Crystal record: LaSbO3 (P21/m)

LaSbO3 was derived from LaAsO3 (P21/m) by replacing As by Sb.

Method
The geometry is from PBE (VASP, 520 eV cutoff) under symmetry constraints. Single-point runs followed with the hybrid HSE06 (VASP). Values from the machine-learned potential MACE-MPA-0 follow a separate relaxation.

Computing times, on virtual CPUs of a shared server
Method | k-points | One run
PBE (VASP) | 6×5×4 | 3.9 min on 1 CPU
r2SCAN+rVV10 (VASP) | 6×5×4 | 6.5 min on 2 CPUs
HSE06 (VASP) | 3×3×2 | 6 min on 4 CPUs
MACE-MPA-0 | n/a | under 1 s on 1 CPU
One run is the wall time to compute the 10-atom cell from scratch, at fixed geometry with those k-points, plus any analysis of its bands, orbitals and charges, which differs between methods.

The cell's proportions changed by 27% as it relaxed. A machine-learned potential finds that this structure, once disturbed, distorts and gains at least 19 meV per atom. The HSE06 k-mesh misses a band edge, which was reached by a step of 0.30 eV along the PBE bands.

Structure
The crystal is monoclinic (P21/m). Its primitive cell in extended XYZ format, in Å:
10
Lattice="4.2146 0 0.1942 0 5.5251 0 -1.2897 0 7.0316" pbc="T T T"
O 2.613 4.144 1.483
O 0.311 1.381 5.742
O 0.457 2.738 2.502
O 2.468 5.5 4.724
O 2.468 2.788 4.724
O 0.457 0.025 2.502
Sb 0.506 4.144 1.071
Sb 2.419 1.381 6.155
La 0.367 4.144 4.536
La 2.558 1.381 2.69

Properties
Band gap (eV): PBE gives 2.05, HSE06 gives 3.03
Formation energy (eV/atom): PBE gives −2.396, MACE-MPA-0 gives −2.552
Volume per atom (Å³): PBE gives 16.51, MACE-MPA-0 gives 17.09
Harmonic-mean electron mass (m_e): PBE gives 2.311
Mean electronic permittivity: PBE gives 5.52
Highest TO phonon at Γ (cm⁻¹): PBE gives 636, MACE-MPA-0 gives 636

In PBE the gap is direct; the conduction edge is mainly Sb p and O p. The hybrid PBE0@PBE in the program GPAW has no result, as it didn't converge within the allowed steps.

Stability
At 0 K, PBE finds it unstable, with imaginary vibration at the zone centre (down to 98i cm⁻¹).